Relaxed structures: MnGa2S2Se2

In MnGa2S2Se2, every Ga atom was replaced by Al, Sc or In. Each began in the structure of MnGa2S2Se2, and the atoms and the lattice relaxed within its symmetry.

MnAl2S2Se2 (P1), spin-polarized, relaxed in r2SCAN+rVV10:
7
Lattice="5.5301 -0.0029 0.0017 -0.0068 5.5607 -0.0077 -2.7207 -2.6984 5.2448" pbc="T T T"
Mn 0.006 0.009 0.007
S 1.45 4.182 1.343
Se 4.073 1.526 1.416
Al 0.083 2.905 2.616
Se -1.32 -1.141 3.819
S 1.331 1.512 3.892
Al 0.042 0.222 5.235

MnSc2S2Se2 (P1), spin-polarized, relaxed in r2SCAN+rVV10:
7
Lattice="5.6142 0.0041 -0.0305 0 5.6799 -0.0445 -2.7954 -2.7966 5.8435" pbc="T T T"
Mn 0.006 0.029 0.005
S 1.407 4.382 1.386
Se 4.156 1.436 1.492
Sc 0.099 2.952 2.879
Se -1.482 -1.253 4.301
S 1.453 1.548 4.352
Sc 0.02 0.197 5.797

MnIn2S2Se2 (P1), spin-polarized, relaxed in PBEsol:
7
Lattice="5.5881 0.0009 -0.0123 -0.003 5.6407 0.0034 -2.7641 -2.7291 5.6652" pbc="T T T"
Mn 0.018 0.023 0.008
S 1.467 4.458 1.43
Se 4.104 1.316 1.533
In 0.062 2.961 2.83
Se -1.572 -1.132 4.121
S 1.564 1.556 4.226
In 0.043 0.204 5.65

MnIn2S2Se2 (P1), spin-polarized, relaxed in r2SCAN:
7
Lattice="5.7015 0.0005 -0.0135 -0.0035 5.7509 -0.0009 -2.8211 -2.7865 5.7266" pbc="T T T"
Mn 0.015 0.025 0.008
S 1.474 4.483 1.428
Se 4.208 1.407 1.527
In 0.066 3.015 2.858
Se -1.538 -1.181 4.183
S 1.531 1.598 4.283
In 0.04 0.207 5.709

MnIn2S2Se2 (P1), spin-polarized, relaxed in r2SCAN+rVV10:
7
Lattice="5.6427 0.0007 -0.0128 -0.0033 5.6934 -0.0117 -2.7914 -2.7696 5.6915" pbc="T T T"
Mn 0.016 0.022 0.008
S 1.481 4.466 1.433
Se 4.142 1.369 1.529
In 0.068 2.98 2.832
Se -1.55 -1.16 4.142
S 1.542 1.548 4.226
In 0.041 0.197 5.669

MnIn2S2Se2 (P1), held on the lattice of MnGa2S2Se2, spin-polarized, relaxed in HSE06:
7
Lattice="5.6172 -0.0032 -0.0001 -0.0071 5.6491 0.005 -2.7652 -2.7293 5.2827" pbc="T T T"
Mn 0.003 0.007 0.008
S 1.535 4.486 1.408
Se 4.087 1.337 1.493
In 0.067 2.971 2.646
Se -1.567 -1.098 3.801
S 1.578 1.486 3.866
In 0.047 0.214 5.277

MnIn2S2Se2 (P1), held on the lattice of MnGa2S2Se2, spin-polarized, relaxed in PBEsol:
7
Lattice="5.4571 -0.0023 -0.0011 -0.0061 5.4901 -0.0023 -2.6877 -2.6595 5.2712" pbc="T T T"
Mn -0.002 5.478 0.004
S 1.515 4.454 1.416
Se 3.952 1.214 1.49
In 0.066 2.891 2.633
Se -1.618 -1.055 3.792
S 1.618 1.414 3.831
In 0.046 0.209 5.262

MnIn2S2Se2 (P1), held on the lattice of MnGa2S2Se2, spin-polarized, relaxed in r2SCAN:
7
Lattice="5.567 -0.0027 -0.0005 -0.0066 5.5981 -0.0018 -2.7411 -2.7112 5.2859" pbc="T T T"
Mn 0.003 0.001 0.008
S 1.524 4.478 1.408
Se 4.048 1.299 1.483
In 0.069 2.942 2.64
Se -1.583 -1.096 3.81
S 1.592 1.462 3.861
In 0.044 0.211 5.276

MnIn2S2Se2 (P1), held on the lattice of MnGa2S2Se2, spin-polarized, relaxed in r2SCAN+rVV10:
7
Lattice="5.5194 -0.0025 0.0001 -0.0064 5.5494 -0.0098 -2.7171 -2.6952 5.2663" pbc="T T T"
Mn -0.005 5.543 -0.003
S 1.524 4.462 1.41
Se 4.001 1.273 1.482
In 0.073 2.915 2.625
Se -1.589 -1.083 3.789
S 1.596 1.424 3.825
In 0.044 0.205 5.254
